Relaxed structures: CsInI3

Biaxial strain was applied to CsInI3 in the (0001) plane. Positive strain is tensile. Indices refer to the conventional cell of the ordered crystal (R-3). On the cubic axes of the simpler crystal in which In and Cs aren't told apart, (0001) is of the type {111}. The atoms and the rest of the lattice relaxed, so that the only stress is the imposed one.

CsInI3 (R-3), relaxed in MS0 (VASP):
{"group": "R-3", "cell": {"a": 8.659, "c": 21.2}, "sites": [["Cs", "6c", 0, 0, 0.25], ["I", "18f", 0.0058, 0.514, 0.7486], ["In", "3a", 0, 0, 0], ["In", "3b", 0, 0, 0.5]]}

CsInI3 (R-3), -1.5% biaxial strain in the (0001) plane, relaxed in PBEsol (GPAW):
{"group": "R-3", "cell": {"a": 8.394, "c": 21.149}, "sites": [["Cs", "6c", 0, 0, 0.2501], ["I", "18f", 0.0014, 0.5222, 0.7494], ["In", "3a", 0, 0, 0], ["In", "3b", 0, 0, 0.5]]}

CsInI3 (R-3), -1.5% biaxial strain in the (0001) plane, relaxed in r2SCAN (VASP):
{"group": "R-3", "cell": {"a": 8.522, "c": 21.471}, "sites": [["Cs", "6c", 0, 0, 0.2503], ["I", "18f", 0.0037, 0.5106, 0.7485], ["In", "3a", 0, 0, 0], ["In", "3b", 0, 0, 0.5]]}

CsInI3 (R-3), -0.75% biaxial strain in the (0001) plane, relaxed in PBEsol (GPAW):
{"group": "R-3", "cell": {"a": 8.458, "c": 20.961}, "sites": [["Cs", "6c", 0, 0, 0.25], ["I", "18f", 0.0019, 0.4776, 0.7495], ["In", "3a", 0, 0, 0], ["In", "3b", 0, 0, 0.5]]}

CsInI3 (R-3), -0.75% biaxial strain in the (0001) plane, relaxed in r2SCAN (VASP):
{"group": "R-3", "cell": {"a": 8.586, "c": 21.307}, "sites": [["Cs", "6c", 0, 0, 0.2501], ["I", "18f", 0.0048, 0.5169, 0.7485], ["In", "3a", 0, 0, 0], ["In", "3b", 0, 0, 0.5]]}

CsInI3 (R-3), +0.75% biaxial strain in the (0001) plane, relaxed in PBEsol (GPAW):
{"group": "R-3", "cell": {"a": 8.586, "c": 20.595}, "sites": [["Cs", "6c", 0, 0, 0.25], ["I", "18f", 0.0029, 0.5276, 0.7496], ["In", "3a", 0, 0, 0], ["In", "3b", 0, 0, 0.5]]}

CsInI3 (R-3), +0.75% biaxial strain in the (0001) plane, relaxed in r2SCAN (VASP):
{"group": "R-3", "cell": {"a": 8.716, "c": 20.991}, "sites": [["Cs", "6c", 0, 0, 0.2499], ["I", "18f", 0.0076, 0.5246, 0.7487], ["In", "3a", 0, 0, 0], ["In", "3b", 0, 0, 0.5]]}

CsInI3 (R-3), +1.5% biaxial strain in the (0001) plane, relaxed in PBEsol (GPAW):
{"group": "R-3", "cell": {"a": 8.65, "c": 20.427}, "sites": [["Cs", "6c", 0, 0, 0.2498], ["I", "18f", 0.0041, 0.5294, 0.7497], ["In", "3a", 0, 0, 0], ["In", "3b", 0, 0, 0.5]]}

CsInI3 (R-3), +1.5% biaxial strain in the (0001) plane, relaxed in MS0 (VASP):
{"group": "R-3", "cell": {"a": 8.792, "c": 20.859}, "sites": [["Cs", "6c", 0, 0, 0.25], ["I", "18f", 0.0089, 0.5251, 0.7487], ["In", "3a", 0, 0, 0], ["In", "3b", 0, 0, 0.5]]}

CsInI3 (R-3), +1.5% biaxial strain in the (0001) plane, relaxed in r2SCAN (VASP):
{"group": "R-3", "cell": {"a": 8.781, "c": 20.963}, "sites": [["Cs", "6c", 0, 0, 0.2496], ["I", "18f", 0.0179, 0.5501, 0.7476], ["In", "3a", 0, 0, 0], ["In", "3b", 0, 0, 0.5]]}

CsInI3 (R-3), +1.5% biaxial strain in the (0001) plane, other dimensions held, relaxed in PBEsol (GPAW):
{"group": "R-3", "cell": {"a": 8.65, "c": 20.77}, "sites": [["Cs", "6c", 0, 0, 0.2497], ["I", "18f", 0.0045, 0.5265, 0.7494], ["In", "3a", 0, 0, 0], ["In", "3b", 0, 0, 0.5]]}

CsInI3 (R-3), +1.5% biaxial strain in the (0001) plane, other dimensions held, relaxed in r2SCAN (VASP):
{"group": "R-3", "cell": {"a": 8.781, "c": 21.138}, "sites": [["Cs", "6c", 0, 0, 0.2497], ["I", "18f", 0.0097, 0.523, 0.7483], ["In", "3a", 0, 0, 0], ["In", "3b", 0, 0, 0.5]]}
